Relaxed structures: MnZnS2

The outermost plane of Mn on both faces of a (110) film of MnZnS2 was replaced by Mg, Sn or Ba. The film has 12 atoms in its cell. They relaxed, at the in-plane lattice that an earlier step gave it.

A (110) film of MnZnS2, about 7 Å thick ({100} on the underlying cubic axes), spin-polarized, relaxed in LDA:
12
Lattice="4.9755 0 0 0 4.8922 0 0 0 17.8923" pbc="T T F"
S 0 0 6.384
S 2.488 2.446 6.457
Mn 2.488 0 6.566
Zn 0 2.446 6.552
Zn 0 0 8.946
S 2.488 0 8.946
S 0 2.446 8.946
Mn 2.488 2.446 8.946
Mn 2.488 0 11.326
Zn 0 2.446 11.34
S 2.488 2.446 11.436
S 0 0 11.508

A (110) film of MnZnS2, about 7 Å thick ({100} on the underlying cubic axes), with Mg for the outermost Mn, spin-polarized, relaxed in LDA:
12
Lattice="4.9755 0 0 0 4.8922 0 0 0 18.12" pbc="T T F"
S 0 0 6.49
S 2.488 2.446 6.498
Mg 2.488 0 6.566
Zn 0 2.446 6.659
Zn 0 0 9.06
S 2.488 0 9.06
S 0 2.446 9.06
Mn 2.488 2.446 9.06
Zn 0 2.446 11.461
S 0 0 11.63
Mg 2.488 0 11.554
S 2.488 2.446 11.622

A (110) film of MnZnS2, about 7 Å thick ({100} on the underlying cubic axes), with Sn for the outermost Mn, spin-polarized, relaxed in LDA:
12
Lattice="4.9755 0 0 0 4.8922 0 0 0 18.12" pbc="T T F"
Sn 2.488 0 5.486
S 0 0 6.522
S 2.488 2.446 6.586
Zn 0 2.446 6.694
Zn 0 0 9.06
S 2.488 0 9.06
S 0 2.446 9.06
Mn 2.488 2.446 9.06
Zn 0 2.446 11.426
S 2.488 2.446 11.534
S 0 0 11.598
Sn 2.488 0 12.634

A (110) film of MnZnS2, about 7 Å thick ({100} on the underlying cubic axes), with Ba for the outermost Mn, spin-polarized, relaxed in LDA:
12
Lattice="4.9755 0 0 0 4.8922 0 0 0 18.12" pbc="T T F"
Ba 2.488 0 5.116
S 0 0 6.512
S 2.488 2.446 6.613
Zn 0 2.446 6.707
Zn 0 0 9.06
S 2.488 0 9.06
S 0 2.446 9.06
Mn 2.488 2.446 9.06
Zn 0 2.446 11.413
S 2.488 2.446 11.507
S 0 0 11.608
Ba 2.488 0 13.004
